Computed properties of Mg4AuZn3 (R-3m)

The starting structure is a calculated one from the Alexandria database (agm005948387).

Method
Structure relaxed by r2SCAN in our DFT code. Relaxed separately: PBEsol (our DFT code) and the machine-learned potential PET-MAD-S 1.6.

Computing times, on virtual CPUs of a shared AMD EPYC server
Method | k-points | One run
r2SCAN (our DFT code) | 10×10×10 | 95 s on 1 CPU
r2SCAN (VASP) | 10×10×10 | not given
PBEsol (our DFT code) | 10×10×10 | 56 s on 1 CPU
r2SCAN+SOC (our DFT code) | 10×10×10 | 1.9 min on 2 CPUs
HSE06 (our DFT code) | 10×10×10 | 2.8 min on 16 CPUs
HSE03 (our DFT code) | 10×10×10 | 68 s on 16 CPUs
PET-MAD-S 1.6 | n/a | under 1 s on 1 CPU
One run is the wall time to compute the 8-atom cell from scratch, at fixed geometry with those k-points, plus any analysis of its bands, orbitals and charges, which differs between methods.

The density of states is a broadened average over interpolated bands, and can be 20% or more from the value at the Fermi level itself.

Structure
The crystal is trigonal (R-3m). Its primitive cell in POSCAR format:
Mg4AuZn3
1.0
-2.3076 3.9969 0
2.3076 3.9969 0
-2.3076 -1.3323 -7.5195
Mg Zn Au
4 3 1
Direct
0.1236 0.7528 0.6292
0.8764 0.2472 0.3708
0.3737 0.2526 0.8789
0.6263 0.7474 0.1211
0.5 0 0.5
0.2472 0.5056 0.2583
0.7528 0.4944 0.7417
0 0 0

Properties
Property | r2SCAN | PBEsol | PET-MAD-S 1.6
Formation energy (eV/atom) | −0.216 | −0.206 | −0.233
Volume per atom (Å³) | 17.34 | 17.22 | 17.28
Bulk modulus (GPa) | n/a | 63 | 57
Density of states at E_F (states/eV per atom) | 0.28 | 0.30 | n/a
Highest phonon at Γ (cm⁻¹) | n/a | 249 | 247

It has no band gap in r2SCAN. It has none in HSE06 or HSE03 either.

Stability
At 0 K, PBEsol finds no imaginary vibration at the zone centre, though PET-MAD-S 1.6 finds a vibration that is very soft or unstable.